Relaxed structures: BAs

In strained BAs, one As atom in 18 was replaced by S, Se or Sn. All runs used one cell of 36 atoms, in which the atoms and the lattice normal to the strained plane relaxed.

BAs (P63mc), under -2% of biaxial strain in the (0001) plane, relaxed in PBE (GPAW):
{"group": "P6_3mc", "cell": {"a": 3.321, "c": 5.623}, "sites": [["As", "2b", "1/3", "2/3", 0.9985], ["B", "2b", "1/3", "2/3", 0.6265]]}

S substituting for As in BAs (P63mc), under -2% of biaxial strain in the (0001) plane, 1 in 18, relaxed in PBE (GPAW):
{"group": "R3m", "cell": {"a": 9.964, "c": 16.749}, "sites": [["As", "3a", 0, 0, 0.1105], ["As", "3a", 0, 0, 0.4441], ["As", "9b", 0.1105, 0.221, 0.9433], ["As", "9b", 0.1109, 0.2218, 0.2771], ["As", "9b", 0.111, 0.222, 0.6124], ["As", "18c", 0.0013, 0.3333, 0.4437], ["B", "3a", 0, 0, 0.3199], ["B", "3a", 0, 0, 0.6572], ["B", "3a", 0, 0, 0.9865], ["B", "9b", 0.1085, 0.217, 0.8183], ["B", "9b", 0.1104, 0.2208, 0.4874], ["B", "9b", 0.1108, 0.2216, 0.1533], ["B", "18c", 0.0006, 0.3336, 0.9861], ["S", "3a", 0, 0, 0.7779]]}

Se substituting for As in BAs (P63mc), under -2% of biaxial strain in the (0001) plane, 1 in 18, spin-polarized, relaxed in PBE (GPAW):
{"group": "R3m", "cell": {"a": 9.964, "c": 16.839}, "sites": [["As", "3a", 0, 0, 0.1104], ["As", "3a", 0, 0, 0.4442], ["As", "9b", 0.1099, 0.555, 0.2776], ["As", "9b", 0.1106, 0.5553, 0.6109], ["As", "9b", 0.111, 0.2219, 0.2772], ["As", "18c", 0.0009, 0.3341, 0.1104], ["B", "3a", 0, 0, 0.3201], ["B", "3a", 0, 0, 0.6507], ["B", "3a", 0, 0, 0.9861], ["B", "9b", 0.1054, 0.5527, 0.4873], ["B", "9b", 0.1109, 0.2218, 0.1535], ["B", "9b", 0.111, 0.222, 0.4867], ["B", "18c", 0.0001, 0.3336, 0.9865], ["Se", "3a", 0, 0, 0.7774]]}

Sn substituting for As in BAs (P63mc), under -2% of biaxial strain in the (0001) plane, 1 in 18, relaxed in PBE (GPAW):
{"group": "R3m", "cell": {"a": 9.964, "c": 17.012}, "sites": [["As", "3a", 0, 0, 0.1104], ["As", "3a", 0, 0, 0.4435], ["As", "9b", 0.1088, 0.5544, 0.6115], ["As", "9b", 0.1102, 0.5551, 0.2748], ["As", "9b", 0.1106, 0.5553, 0.9439], ["As", "18c", 0.0011, 0.3339, 0.7771], ["B", "3a", 0, 0, 0.32], ["B", "3a", 0, 0, 0.6453], ["B", "3a", 0, 0, 0.9867], ["B", "9b", 0.0976, 0.5488, 0.4911], ["B", "9b", 0.1091, 0.5546, 0.1523], ["B", "9b", 0.1104, 0.5552, 0.8202], ["B", "18c", 0.0004, 0.3325, 0.6541], ["Sn", "3a", 0, 0, 0.7749]]}
